Hexagonal W2TiSnS8 from first principles

W2TiSnS8 was modelled from W2MoReS8 (P-6m2; itself made from MoS2 by substitution) by replacing Re by Sn, then replacing Mo by Ti.

rev-vdW-DF2: plane-wave DFT (VASP), gave the structure

Computing times, on virtual CPUs of a shared Intel Xeon server
Method | k-points | One run
rev-vdW-DF2 (VASP) | 12×12×2 | 2.6 min on 8 CPUs
r2SCAN+rVV10 (VASP) | 12×12×2 | 23 min on 6 CPUs
One run is the wall time to compute the 12-atom cell from scratch, at fixed geometry with those k-points, plus any analysis of its bands, orbitals and charges, which differs between methods.

The formation energy's elemental references include the S8 molecule. The density of states is a broadened average over interpolated bands, and can be 20% or more from the value at the Fermi level itself.

The crystal is hexagonal (P-6m2). Its primitive cell in fractional coordinates:
a, b, c = 3.312, 3.312, 24.297 Å; α, β, γ = 90°, 90°, 120°
S 0.6667 0.3333 0.1851
S 0.3333 0.6667 0.0621
S 0.6667 0.3333 0.3109
S 0.3333 0.6667 0.9379
S 0.6667 0.3333 0.6891
S 0.3333 0.6667 0.5684
S 0.6667 0.3333 0.8149
S 0.3333 0.6667 0.4316
Ti 0.6667 0.3333 0
W 0.3333 0.6667 0.248
W 0.3333 0.6667 0.752
Sn 0.6667 0.3333 0.5

Method | Formation energy (eV/atom) | Volume per atom (Å³) | Density of states within 0.4 eV of E_F (states/eV per atom)
rev-vdW-DF2 | −0.797 | 19.23 | 0.23

It has no band gap in rev-vdW-DF2, and the states at the Fermi level are mainly Ti d and S p. The tight-binding model GFN1-xTB disagrees on the volume per atom, giving 16.81 Å³.